Relaxed structures: GeTe

Sheets with different numbers of (010) layers were taken from layered GeTe, stacked as in the bulk. Each sheet stands free in vacuum, and its atoms and in-plane lattice relaxed.

GeTe (Ibam), relaxed in rev-vdW-DF2 (Quantum ESPRESSO):
{"group": "Ibam", "cell": {"a": 10.51, "b": 13.502, "c": 4.053}, "sites": [["Ge", "8j", 0.1043, 0.2506, 0], ["Te", "8j", 0.1787, 0.1221, 0.5]]}

A sheet of GeTe (Ibam), 1 layer, relaxed in rev-vdW-DF2 (Quantum ESPRESSO):
8
Lattice="4.0311 0 0 0 10.4509 0 0 0 16.4454" pbc="T T F"
Te 0 1.932 6.466
Te 2.016 8.519 6.466
Ge 2.016 1.088 8.18
Ge 0 9.363 8.18
Ge 0 4.137 8.265
Ge 2.016 6.313 8.265
Te 2.016 3.293 9.98
Te 0 7.157 9.98

A sheet of GeTe (Ibam), 2 layers, relaxed in rev-vdW-DF2 (Quantum ESPRESSO):
16
Lattice="4.0483 0 0 0 10.4828 0 0 0 23.1834" pbc="T T F"
Te 0 1.894 6.472
Te 2.024 8.589 6.472
Ge 2.024 1.096 8.203
Ge 0 4.152 8.205
Ge 2.024 6.331 8.205
Ge 0 9.387 8.203
Te 2.024 3.358 9.94
Te 0 7.125 9.94
Te 0 3.358 13.243
Te 2.024 7.125 13.243
Ge 0 1.096 14.981
Ge 2.024 4.152 14.979
Ge 0 6.331 14.979
Ge 2.024 9.387 14.981
Te 2.024 1.894 16.712
Te 0 8.589 16.712
